Crystal record: PbHg6S7 (R3m)

This crystal was modelled from PbCd6S7 (R3m; itself made from CdS by substitution) by replacing Cd by Hg.

Method
We optimised the atoms and lattice with plane-wave PBE in VASP, keeping the symmetry. For comparison we relaxed it with the machine-learned potential PET-OMat-S and r2SCAN (VASP).

Computing times, on virtual CPUs of a shared server
Method | k-points | One run
PBE (VASP) | 7×7×7 | 2.5 min on 6 CPUs
r2SCAN (VASP) | 7×7×7 | 28 min on 16 CPUs
PET-OMat-S | n/a | under 1 s on 1 CPU
One run is the wall time to compute the 14-atom cell from scratch, at fixed geometry with those k-points, plus any analysis of its bands, orbitals and charges, which differs between methods.

A machine-learned potential finds that this structure, once disturbed, distorts and gains at least 23 meV per atom. Spin-orbit coupling is left out of the properties listed below, though the crystal holds Hg and Pb. The formation energy's elemental references include the S8 molecule.

Structure
The crystal is trigonal (R3m). Its primitive cell in extended XYZ format, in Å:
14
Lattice="-4.2653 0 0 2.1327 -3.6939 0 2.1327 1.2313 25.0597" pbc="T T T"
S 0 -2.463 22.5
S 0 0 19.048
S 2.133 -1.231 15.607
S 0 -2.463 11.245
S 0 0 7.782
S -2.133 -1.231 4.338
S 0 -2.463 0.89
Hg 0 0 0.078
Hg 0 0 21.691
Hg 2.133 -1.231 18.255
Hg 0 0 10.411
Hg -2.133 -1.231 6.973
Hg 0 -2.463 3.524
Pb 0 -2.463 14.28

Properties
Method | Band gap (eV) | Formation energy (eV/atom) | Volume per atom (Å³)
PBE | 0.00 | −0.150 | 28.20
PET-OMat-S | n/a | −0.152 | 28.16
r2SCAN | 0.14 | n/a | 27.32

It has no band gap in PBE. Local-orbital LDA in the program SIESTA disagrees on the formation energy, giving −0.440 eV/atom.

Stability
At 0 K, PET-OMat-S finds a vibration that is very soft or unstable.